Relaxed structures: SrAg2Al2

Films of SrAg2Al2 with (100) faces were cut to different thicknesses. Each has the bulk's composition, and bare surfaces. Indices refer to the conventional cell of the ordered crystal (I4/mmm). The in-plane lattice was held at the bulk's, and all atoms relaxed.

SrAg2Al2 (I4/mmm), relaxed in r2SCAN:
{"group": "I4/mmm", "cell": {"a": 4.378, "c": 11.541}, "sites": [["Ag", "4e", 0, 0, 0.3767], ["Al", "4d", 0, 0.5, 0.25], ["Sr", "2a", 0, 0, 0]]}

SrAg2Al2 (I4/mmm), relaxed in PBEsol:
{"group": "I4/mmm", "cell": {"a": 4.327, "c": 11.508}, "sites": [["Ag", "4e", 0, 0, 0.3785], ["Al", "4d", 0, 0.5, 0.25], ["Sr", "2a", 0, 0, 0]]}

The (100) surface of SrAg2Al2 (I4/mmm), 4.3 Å film, relaxed in r2SCAN:
10
Lattice="11.5437 0 0 0 4.378 0 0 0 15.1636" pbc="T T F"
Ag 1.381 2.189 6.379
Ag 10.163 2.189 6.379
Sr 5.772 2.189 6.603
Al 2.863 0 6.733
Al 8.681 0 6.733
Al 2.909 2.189 8.43
Al 8.635 2.189 8.43
Sr 0 0 8.56
Ag 4.391 0 8.785
Ag 7.153 0 8.785

The (100) surface of SrAg2Al2 (I4/mmm), 4.3 Å film, relaxed in PBEsol:
10
Lattice="11.5083 0 0 0 4.3272 0 0 0 15.1636" pbc="T T F"
Ag 1.369 2.164 6.424
Ag 10.139 2.164 6.424
Sr 5.754 2.164 6.611
Al 2.842 0 6.701
Al 8.667 0 6.701
Al 2.912 2.164 8.462
Al 8.596 2.164 8.462
Sr 0 0 8.552
Ag 4.385 0 8.74
Ag 7.123 0 8.74

The (100) surface of SrAg2Al2 (I4/mmm), 6.5 Å film, relaxed in r2SCAN:
15
Lattice="11.5437 0 0 0 4.378 0 0 0 17.3272" pbc="T T F"
Ag 1.405 2.189 6.519
Sr 5.772 2.189 6.541
Ag 10.138 2.189 6.519
Al 2.819 0 6.724
Al 8.724 0 6.724
Sr 0 0 8.664
Ag 4.435 0 8.664
Ag 7.109 0 8.664
Al 2.906 2.189 8.664
Al 8.638 2.189 8.664
Al 2.819 0 10.603
Al 8.724 0 10.603
Ag 1.405 2.189 10.808
Sr 5.772 2.189 10.787
Ag 10.138 2.189 10.808

The (100) surface of SrAg2Al2 (I4/mmm), 6.5 Å film, relaxed in PBEsol:
15
Lattice="11.5083 0 0 0 4.3272 0 0 0 17.3272" pbc="T T F"
Ag 1.386 2.164 6.545
Ag 10.122 2.164 6.545
Sr 5.754 2.164 6.563
Al 2.81 0 6.702
Al 8.699 0 6.702
Sr 0 0 8.664
Ag 4.425 0 8.664
Ag 7.083 0 8.664
Al 2.912 2.164 8.664
Al 8.596 2.164 8.664
Al 2.81 0 10.625
Al 8.699 0 10.625
Ag 1.386 2.164 10.782
Sr 5.754 2.164 10.765
Ag 10.122 2.164 10.782

The (100) surface of SrAg2Al2 (I4/mmm), 8.7 Å film, relaxed in r2SCAN:
20
Lattice="11.5437 0 0 0 4.378 0 0 0 19.4907" pbc="T T F"
Ag 1.42 2.189 6.463
Ag 10.124 2.189 6.463
Sr 5.772 2.189 6.58
Al 2.835 0 6.699
Al 8.709 0 6.699
Sr 0 0 8.629
Ag 4.401 0 8.702
Ag 7.143 0 8.702
Al 2.884 2.189 8.679
Al 8.66 2.189 8.679
Al 2.888 0 10.812
Al 8.656 0 10.812
Ag 1.371 2.189 10.789
Ag 10.173 2.189 10.789
Sr 5.772 2.189 10.862
Al 2.937 2.189 12.791
Al 8.607 2.189 12.791
Sr 0 0 12.911
Ag 4.352 0 13.028
Ag 7.191 0 13.028

The (100) surface of SrAg2Al2 (I4/mmm), 8.7 Å film, relaxed in PBEsol:
20
Lattice="11.5083 0 0 0 4.3272 0 0 0 19.4907" pbc="T T F"
Ag 1.397 2.164 6.518
Ag 10.111 2.164 6.518
Sr 5.754 2.164 6.608
Al 2.82 0 6.699
Al 8.689 0 6.699
Sr 0 0 8.65
Ag 4.399 0 8.695
Ag 7.11 0 8.695
Al 2.879 2.164 8.7
Al 8.63 2.164 8.7
Al 2.875 0 10.791
Al 8.633 0 10.791
Ag 1.355 2.164 10.796
Sr 5.754 2.164 10.841
Ag 10.153 2.164 10.796
Al 2.934 2.164 12.792
Al 8.574 2.164 12.792
Sr 0 0 12.883
Ag 4.357 0 12.973
Ag 7.151 0 12.973
